Relaxed structures: PtNiSi2

Biaxial strain was applied to PtNiSi2 in the (010) plane. Positive strain is tensile. Indices refer to the conventional cell of the ordered crystal (Pmn21). The atoms and the rest of the lattice relaxed, so that the only stress is the imposed one.

PtNiSi2 (Pmn21), +1.5% biaxial strain in the (010) plane, relaxed in PBEsol (VASP):
{"group": "Pmn2_1", "cell": {"a": 3.55, "b": 5.262, "c": 5.845}, "sites": [["Ni", "2a", 0, 0.2535, 0.6934], ["Pt", "2a", 0, 0.7573, 0.8118], ["Si", "2a", 0, 0.4298, 0.0841], ["Si", "2a", 0, 0.9225, 0.4108]]}

PtNiSi2 (Pmn21), +3% biaxial strain in the (010) plane, relaxed in PBEsol (VASP):
{"group": "Pmn2_1", "cell": {"a": 3.602, "b": 5.197, "c": 5.932}, "sites": [["Ni", "2a", 0, 0.2532, 0.6944], ["Pt", "2a", 0, 0.7564, 0.8084], ["Si", "2a", 0, 0.4337, 0.0867], ["Si", "2a", 0, 0.9241, 0.4105]]}

PtNiSi2 (Pmn21), +4.5% biaxial strain in the (010) plane, relaxed in PBEsol (VASP):
{"group": "Pmn2_1", "cell": {"a": 3.655, "b": 5.117, "c": 6.018}, "sites": [["Ni", "2a", 0, 0.2533, 0.697], ["Pt", "2a", 0, 0.7559, 0.8028], ["Si", "2a", 0, 0.4412, 0.0905], ["Si", "2a", 0, 0.926, 0.4096]]}

PtNiSi2 (Pmn21), +4.5% biaxial strain in the (010) plane, other dimensions held, relaxed in PBEsol (VASP):
{"group": "Pmn2_1", "cell": {"a": 3.655, "b": 5.341, "c": 6.018}, "sites": [["Ni", "2a", 0, 0.2487, 0.6979], ["Pt", "2a", 0, 0.7518, 0.8053], ["Si", "2a", 0, 0.4354, 0.085], ["Si", "2a", 0, 0.9311, 0.4118]]}
